Trigonal Ba2HfVS6 from first principles

Ba2HfVS6 was derived from Ba2TiVS6 (P-3m1; itself made from BaTiS3 by substitution) by replacing Ti by Hf.

Method
We optimised the atoms and lattice with plane-wave PBEsol in GPAW, keeping the symmetry. For comparison we relaxed it with the machine-learned potential PET-OMat-S.

Computing times, on virtual CPUs of a shared server
Method | k-points | One run
PBEsol (GPAW) | 6×6×6 | 2.5 min on 6 CPUs
PET-OMat-S | n/a | under 1 s on 1 CPU
One run is the wall time to compute the 10-atom cell from scratch, at fixed geometry with those k-points, plus any analysis of its bands, orbitals and charges, which differs between methods.

A machine-learned potential finds that this structure, once disturbed, distorts and gains at least 11 meV per atom. The density of states is a broadened average over interpolated bands, and can be 20% or more from the value at the Fermi level itself. The orbitals' densities at the program's own Fermi level add up to more than the PBEsol density of states. Two such values in three are over 10% too low, and some by half. The formation energy's elemental references include the S8 molecule. The spins were started parallel, and another order may lie lower.

Structure
The crystal is trigonal (P-3m1). Its primitive cell in POSCAR format:
Ba2HfVS6
1.0
-3.355 5.811 0
-3.355 -5.811 0
0 0 5.7777
S Hf V Ba
6 1 1 2
Direct
0.8304 0.1696 0.7668
0.6607 0.8304 0.2332
0.1696 0.3393 0.2332
0.8304 0.6607 0.7668
0.1696 0.8304 0.2332
0.3393 0.1696 0.7668
0 0 0.5
0 0 0
0.3333 0.6667 0.7638
0.6667 0.3333 0.2362

Properties
Formation energy (eV/atom): PBEsol gives −1.639, PET-OMat-S gives −1.567
Spin moment per atom (μB): PBEsol gives 0.04
Volume per atom (Å³): PBEsol gives 22.53, PET-OMat-S gives 24.08
Density of states at E_F (states/eV per atom): PBEsol gives 0.33

It has no band gap in PBEsol, and the states at the Fermi level are mainly V d and S p.

Stability
At 0 K, PET-OMat-S finds it unstable, with imaginary vibration at the zone centre (down to 50i cm⁻¹).